Relaxed structures from a DFT study of InP (F-43m) with Si on 1.56% of the In sites (3.1×10²⁰ cm⁻³); periodic array of neutral dopants, at the undoped r2SCAN+rVV10 lattice

They can include metastable forms, forms that only their symmetry keeps from distorting, and reference structures, such as a clean host or a free molecule. Many lattices were held, and may come from another functional.

A doped cell (63 In, 64 P and 1 Si atoms), relaxed in r2SCAN on the undoped crystal's lattice:
128
Lattice="0 11.7714 11.7714 11.7714 0 11.7714 11.7714 11.7714 0" pbc="T T T"
Si 0 0 0
In 5.886 5.886 0.007
P 1.333 1.333 1.333
P 10.438 10.438 1.333
P 4.389 4.389 1.463
P 7.383 7.383 1.463
In 5.881 2.942 2.942
In 2.942 5.881 2.942
In 8.83 5.891 2.942
In 5.891 8.83 2.942
P 4.389 1.463 4.389
P 1.463 4.389 4.389
P 7.358 4.414 4.414
P 4.414 7.358 4.414
P 10.308 7.383 4.389
P 7.383 10.308 4.389
P 13.24 10.303 4.42
P 10.303 13.24 4.42
In 5.886 0.007 5.886
In 2.942 2.942 5.881
In 8.83 2.942 5.891
In 0.007 5.886 5.886
In 5.886 5.886 5.886
In 11.764 5.886 5.886
In 2.942 8.83 5.891
In 8.83 8.83 5.881
In 14.717 8.826 5.888
In 5.886 11.764 5.886
In 11.771 11.771 5.897
In 8.826 14.717 5.888
P 7.383 1.463 7.383
P 4.414 4.414 7.358
P 10.308 4.389 7.383
P 1.463 7.383 7.383
P 7.358 7.358 7.358
P 13.24 7.356 7.356
P 4.389 10.308 7.383
P 10.298 10.298 7.359
P 16.187 10.303 7.356
P 7.356 13.24 7.356
P 13.245 13.245 7.359
P 10.303 16.187 7.356
In 5.891 2.942 8.83
In 2.942 5.891 8.83
In 8.83 5.881 8.83
In 14.717 5.888 8.826
In 5.881 8.83 8.83
In 11.772 8.829 8.829
In 17.654 8.826 8.826
In 8.829 11.772 8.829
In 14.713 11.771 8.829
In 5.888 14.717 8.826
In 11.771 14.713 8.829
In 8.826 17.654 8.826
P 7.383 4.389 10.308
P 13.24 4.42 10.303
P 4.389 7.383 10.308
P 10.298 7.359 10.298
P 16.187 7.356 10.303
P 7.359 10.298 10.298
P 13.242 10.3 10.3
P 19.123 10.303 10.303
P 4.42 13.24 10.303
P 10.3 13.242 10.3
P 16.184 13.245 10.298
P 7.356 16.187 10.303
P 13.245 16.184 10.298
P 10.303 19.123 10.303
P 10.438 1.333 10.438
P 1.333 10.438 10.438
In 5.886 5.886 11.764
In 11.771 5.897 11.771
In 8.829 8.829 11.772
In 14.713 8.829 11.771
In 5.897 11.771 11.771
In 11.771 11.771 11.771
In 17.646 11.771 11.771
In 8.829 14.713 11.771
In 14.713 14.713 11.772
In 20.632 14.682 11.791
In 11.771 17.646 11.771
In 14.682 20.632 11.791
P 10.303 4.42 13.24
P 7.356 7.356 13.24
P 13.245 7.359 13.245
P 4.42 10.303 13.24
P 10.3 10.3 13.242
P 16.184 10.298 13.245
P 7.359 13.245 13.245
P 13.242 13.242 13.242
P 19.123 13.24 13.24
P 10.298 16.184 13.245
P 16.187 16.187 13.24
P 13.24 19.123 13.24
In 8.826 5.888 14.717
In 5.888 8.826 14.717
In 11.771 8.829 14.713
In 8.829 11.771 14.713
In 14.713 11.772 14.713
In 20.632 11.791 14.682
In 11.772 14.713 14.713
In 17.654 14.717 14.717
In 23.523 14.682 14.682
In 14.717 17.654 14.717
In 11.791 20.632 14.682
In 14.682 23.523 14.682
P 10.303 7.356 16.187
P 7.356 10.303 16.187
P 13.245 10.298 16.184
P 10.298 13.245 16.184
P 16.187 13.24 16.187
P 13.24 16.187 16.187
P 19.129 16.185 16.185
P 16.185 19.129 16.185
In 11.771 11.771 17.646
In 8.826 8.826 17.654
In 14.717 14.717 17.654
In 17.657 17.657 17.657
P 10.303 10.303 19.123
P 13.24 13.24 19.123
P 16.185 16.185 19.129
P 19.129 19.129 19.129
In 14.682 11.791 20.632
In 11.791 14.682 20.632
In 23.523 20.632 20.632
In 20.632 23.523 20.632
In 14.682 14.682 23.523
In 20.632 20.632 23.523
